Relaxed structures: La8Au2Ag

In La8Au2Ag, every Au atom was replaced by Cu, Pd or Hg. Each began in the structure of La8Au2Ag, and the atoms and the lattice relaxed within its symmetry.

La8Au2Ag (C2/m), relaxed in PBEsol (VASP):
{"group": "C2/m", "cell": {"a": 18.866, "b": 5.192, "c": 7.03, "beta": 109.22}, "sites": [["Ag", "2a", 0, 0, 0], ["Au", "4i", 0.1697, 0.5, 0.7336], ["La", "4i", 0.017, 0.5, 0.7704], ["La", "4i", 0.0886, 0, 0.4767], ["La", "4i", 0.1713, 0, 0.0071], ["La", "4i", 0.1991, 0.5, 0.3322]]}

La8Cu2Ag (C2/m), relaxed in PBEsol (VASP):
{"group": "C2/m", "cell": {"a": 18.478, "b": 5.166, "c": 6.984, "beta": 109.29}, "sites": [["Ag", "2a", 0, 0, 0], ["Cu", "4i", 0.1722, 0.5, 0.7267], ["La", "4i", 0.0238, 0.5, 0.774], ["La", "4i", 0.0907, 0, 0.4791], ["La", "4i", 0.1753, 0, 0.0039], ["La", "4i", 0.1961, 0.5, 0.3341]]}

La8Pd2Ag (C2/m), relaxed in PBEsol (VASP):
{"group": "C2/m", "cell": {"a": 18.611, "b": 5.302, "c": 6.841, "beta": 109.57}, "sites": [["Ag", "2a", 0, 0, 0], ["La", "4i", 0.0217, 0.5, 0.7778], ["La", "4i", 0.0918, 0, 0.4855], ["La", "4i", 0.1765, 0, 0.0208], ["La", "4i", 0.1986, 0.5, 0.3381], ["Pd", "4i", 0.1674, 0.5, 0.7437]]}

La8Hg2Ag (C2/m), relaxed in PBEsol (VASP):
{"group": "C2/m", "cell": {"a": 19.03, "b": 5.246, "c": 7.064, "beta": 108.22}, "sites": [["Ag", "2a", 0, 0, 0], ["Hg", "4i", 0.172, 0.5, 0.7226], ["La", "4i", 0.0118, 0.5, 0.7673], ["La", "4i", 0.0877, 0, 0.4666], ["La", "4i", 0.1648, 0, 0.9966], ["La", "4i", 0.2013, 0.5, 0.3078]]}

La8Cu2Ag (C2/m), held on the lattice of La8Au2Ag, relaxed in r2SCAN (VASP):
{"group": "C2/m", "cell": {"a": 19.326, "b": 5.296, "c": 7.19, "beta": 108.71}, "sites": [["Ag", "2a", 0, 0, 0], ["Cu", "4i", 0.1755, 0.5, 0.7393], ["La", "4i", 0.031, 0.5, 0.7827], ["La", "4i", 0.0895, 0, 0.4727], ["La", "4i", 0.1767, 0, 0.0041], ["La", "4i", 0.1955, 0.5, 0.3528]]}

La8Cu2Ag (C2/m), held on the lattice of La8Au2Ag, relaxed in PBEsol (VASP):
{"group": "C2/m", "cell": {"a": 18.863, "b": 5.194, "c": 7.028, "beta": 109.22}, "sites": [["Ag", "2a", 0, 0, 0], ["Cu", "4i", 0.173, 0.5, 0.732], ["La", "4i", 0.0262, 0.5, 0.7771], ["La", "4i", 0.0909, 0, 0.4784], ["La", "4i", 0.1757, 0, 0.0038], ["La", "4i", 0.1962, 0.5, 0.341]]}
